Crystal record: Ag6Cu (R-3m)

The starting structure is a calculated one from the Open Quantum Materials Database.

We optimised the atoms and lattice with plane-wave r2SCAN in our DFT code, keeping the symmetry. For comparison we relaxed it with PBEsol (our DFT code) and the machine-learned potential PET-MAD-S 1.6.

Computing times, on virtual CPUs of a shared AMD EPYC server
Method | k-points | One run
r2SCAN (our DFT code) | 14×14×14 | 2 min on 2 CPUs
r2SCAN (VASP) | 14×14×14 | not given
PBEsol (our DFT code) | 14×14×14 | 2.2 min on 1 CPU
r2SCAN (our DFT code, second run) | 14×14×14 | 2.2 min on 2 CPUs
HISS (our DFT code) | 13×13×13 | 74 s on 16 CPUs
HSE06 (our DFT code) | 13×13×13 | 80 s on 16 CPUs
PET-MAD-S 1.6 | n/a | under 1 s on 1 CPU
One run is the wall time to compute the 7-atom cell from scratch, at fixed geometry with those k-points, plus any analysis of its bands, orbitals and charges, which differs between methods.

The density of states is a broadened average over interpolated bands, and can be 20% or more from the value at the Fermi level itself.

The crystal is trigonal (R-3m). Its primitive cell in JSON:
{"lattice_angstrom": [[-1.4391, 2.4926, 0.0], [1.4391, 2.4926, 0.0], [-1.4391, -0.8309, -16.1196]], "species": ["Cu", "Ag", "Ag", "Ag", "Ag", "Ag", "Ag"], "fractional": [[0.0, 0.0, 0.0], [0.1421, 0.7158, 0.5737], [0.8579, 0.2842, 0.4263], [0.2898, 0.4203, 0.1305], [0.7102, 0.5797, 0.8695], [0.4262, 0.1476, 0.7214], [0.5738, 0.8524, 0.2786]]}

Property | r2SCAN | PBEsol | PET-MAD-S 1.6
Formation energy (eV/atom) | 0.047 | 0.042 | 0.048
Volume per atom (Å³) | 16.52 | 15.97 | 16.63
Bulk modulus (GPa) | n/a | 123 | 93
Density of states at E_F (states/eV per atom) | 0.26 | 0.27 | n/a
Highest phonon at Γ (cm⁻¹) | n/a | 210 | 194

It has no band gap in r2SCAN. It has none in HISS or HSE06 either.

At 0 K, PBEsol finds no imaginary vibration at the zone centre. In r2SCAN it is unstable against its elements.